Relaxed structures: BiMnS3

In BiMnS3, every S atom was replaced by O, Se or Te. Each began in the structure of BiMnS3, and the atoms and the lattice relaxed within its symmetry.

BiMnS3 (C2/m), spin-polarized, relaxed in optB88-vdW (SIESTA):
{"group": "C2/m", "cell": {"a": 6.45, "b": 11.069, "c": 6.709, "beta": 111.43}, "sites": [["Bi", "4i", 0.1012, 0, 0.2491], ["Mn", "4g", 0, 0.3306, 0], ["S", "4i", 0.1556, 0.5, 0.2192], ["S", "8j", 0.1957, 0.2836, 0.7733]]}

BiMnO3 (C2/m), spin-polarized, relaxed in rev-vdW-DF2 (VASP):
{"group": "C2/m", "cell": {"a": 5.242, "b": 8.658, "c": 6.715, "beta": 109.77}, "sites": [["Bi", "4i", 0.1951, 0, 0.3516], ["Mn", "4g", 0, 0.3358, 0], ["O", "4i", 0.1905, 0.5, 0.1638], ["O", "8j", 0.232, 0.3115, 0.8319]]}

BiMnTe3 (C2/m), spin-polarized, unstable to distortion according to a learned potential, relaxed in optB88-vdW (SIESTA):
{"group": "C2/m", "cell": {"a": 7.375, "b": 12.723, "c": 6.937, "beta": 107.7}, "sites": [["Bi", "4i", 0.0689, 0, 0.2366], ["Mn", "4g", 0, 0.3307, 0], ["Te", "4i", 0.1472, 0.5, 0.2425], ["Te", "8j", 0.2172, 0.2891, 0.7522]]}

BiMnSe3 (C2/m), held on the lattice of BiMnS3, spin-polarized, relaxed in rev-vdW-DF2 (VASP):
{"group": "C2/m", "cell": {"a": 6.411, "b": 10.92, "c": 6.578, "beta": 109.87}, "sites": [["Bi", "4i", 0.0874, 0, 0.2483], ["Mn", "4g", 0, 0.3279, 0], ["Se", "4i", 0.1404, 0.5, 0.2379], ["Se", "8j", 0.1902, 0.279, 0.7489]]}
